Relaxed structures: CrMoN2

In CrMoN2, every Mo atom was replaced by V, Ta or W. Each began in the structure of CrMoN2, and the atoms and the lattice relaxed within its symmetry.

CrWN2 (Cm), relaxed in PBEsol:
{"group": "Cm", "cell": {"a": 3.89, "b": 3.889, "c": 5.84, "beta": 109.3}, "sites": [["Cr", "2a", 0.1085, 0.5, 0.7138], ["N", "2a", 0.1493, 0, 0.7971], ["N", "2a", 0.3467, 0.5, 0.1955], ["W", "2a", 0.3955, 0, 0.2937]]}

CrTaN2 (Cm), held on the lattice of CrMoN2, spin-polarized, relaxed in PBEsol:
{"group": "Cm", "cell": {"a": 3.879, "b": 3.878, "c": 5.806, "beta": 109.28}, "sites": [["Cr", "2a", 0.3797, 0, 0.2705], ["N", "2a", 0.1582, 0, 0.8092], ["N", "2a", 0.3487, 0.5, 0.202], ["Ta", "2a", 0.1134, 0.5, 0.7183]]}
